Computed properties of Be3HgS2Se2 (R3m)

This crystal was built from Be3ZnS2Se2 (R3m; itself made from Be3ZnS4 by substitution) by replacing Zn by Hg.

Structure relaxed by PBEsol in the program VASP. Relaxed separately: the machine-learned potential PET-OMat-S.

Computing times, on virtual CPUs of a shared server
Method | k-points | One run
PBEsol (VASP) | 11×11×11 | 2.7 min on 2 CPUs
PET-OMat-S | n/a | under 1 s on 1 CPU
One run is the wall time to compute the 8-atom cell from scratch, at fixed geometry with those k-points, plus any analysis of its bands, orbitals and charges, which differs between methods.

Spin-orbit coupling is left out of the properties listed below, though the crystal holds Hg. The formation energy's elemental references include the S8 molecule.

The crystal is trigonal (R3m). Its primitive cell in POSCAR format:
Be3HgS2Se2
1.0
-3.65 0 0
1.825 -3.161 0
1.825 1.0537 12.4525
Be S Hg Se
3 2 1 2
Direct
0.4791 0.2395 0.7186
0.9996 0.4998 0.4994
0.521 0.7605 0.2815
0.3679 0.1839 0.5518
0.8883 0.4442 0.3325
0.9887 0.9943 0.983
0.852 0.926 0.778
0.4035 0.7017 0.1052

Hg has 4 Se at 2.55 to 2.60 Å.

At 0 K, PET-OMat-S finds a vibration that is very soft or unstable.

Property | PBEsol | PET-OMat-S
Band gap (eV) | 0.44 | n/a
Formation energy (eV/atom) | −0.649 | −0.635
Volume per atom (Å³) | 17.96 | 18.44
Bulk modulus (GPa) | n/a | 66
Harmonic-mean electron mass (m_e) | 0.183 | n/a
Harmonic-mean hole mass (m_e) | 0.35 | n/a

In PBEsol the gap is direct; the valence edge is mainly Se p.